Relaxed structures: Co

Films of Co with (111) faces were cut to different thicknesses. Each has the bulk's composition, and bare surfaces. The in-plane lattice was held at the bulk's, and all atoms relaxed.

The (111) surface of Co (Fm-3m), 4.0 Å film, relaxed in PBE (Quantum ESPRESSO) (doubtful):
2
Lattice="2.4427 0 0 -1.2214 2.1155 0 0 0 14.9918" pbc="T T F"
Co 1.221 0.705 6.54
Co 0 1.41 8.451

The (111) surface of Co (Fm-3m), 10.0 Å film, relaxed in PBE (Quantum ESPRESSO) (doubtful):
5
Lattice="2.4427 0 0 -1.2214 2.1155 0 0 0 20.9673" pbc="T T F"
Co 1.221 0.705 6.538
Co 0 1.41 8.488
Co 0 0 10.484
Co 1.221 0.705 12.479
Co 0 1.41 14.43

The (111) surface of Co (Fm-3m), 15.9 Å film, relaxed in PBE (Quantum ESPRESSO) (doubtful):
8
Lattice="2.4427 0 0 -1.2214 2.1155 0 0 0 26.9428" pbc="T T F"
Co 1.221 0.705 6.536
Co 0 1.41 8.485
Co 0 0 10.476
Co 1.221 0.705 12.474
Co 0 1.41 14.469
Co 0 0 16.467
Co 1.221 0.705 18.457
Co 0 1.41 20.407
